PbSi4C4Sn (Imm2)

PbSi4C4Sn was derived from GeSi4C4Sn (Imm2; itself made from SiC by substitution) by replacing Ge by Pb.

We optimised the atoms and lattice with plane-wave PBE in VASP, keeping the symmetry. For comparison we relaxed it with the machine-learned potential MACE-MPA-0.

Computing times, on virtual CPUs of a shared server
Method | k-points | One run
PBE (VASP) | 9×9×9 | 2.4 min on 8 CPUs
r2SCAN+rVV10 (VASP) | 9×9×9 | 7.3 min on 6 CPUs
MACE-MPA-0 | n/a | under 1 s on 1 CPU
One run is the wall time to compute the 10-atom cell from scratch, at fixed geometry with those k-points, plus any analysis of its bands, orbitals and charges, which differs between methods.

A machine-learned potential finds that this structure, once disturbed, distorts and gains at least 137 meV per atom. The density of states is a broadened average over interpolated bands, and can be 20% or more from the value at the Fermi level itself. The formation energy's elemental references include diamond-cubic C.

{"space_group": "Imm2 (No. 44)", "abc_angstrom": [3.163, 18.683, 4.82], "angles": [90, 90, 90], "sites": [["C", "4d", 0, 0.1331, 0.9964], ["C", "4d", 0, 0.2906, 0.0025], ["Si", "4d", 0, 0.363, 0.2815], ["Si", "4d", 0, 0.2072, 0.264], ["Pb", "2b", 0, 0.5, 0.0763], ["Sn", "2a", 0, 0, 0.0847]]}

At 0 K, MACE-MPA-0 finds no imaginary vibration in a supercell of 80 atoms. In PBE it is unstable against its elements.

Method | Formation energy (eV/atom) | Volume per atom (Å³) | Bulk modulus (GPa) | Density of states at E_F (states/eV per atom)
PBE | 0.258 | 14.24 | n/a | 0.17
MACE-MPA-0 | 0.182 | 14.11 | 135 | n/a

It has no band gap in PBE.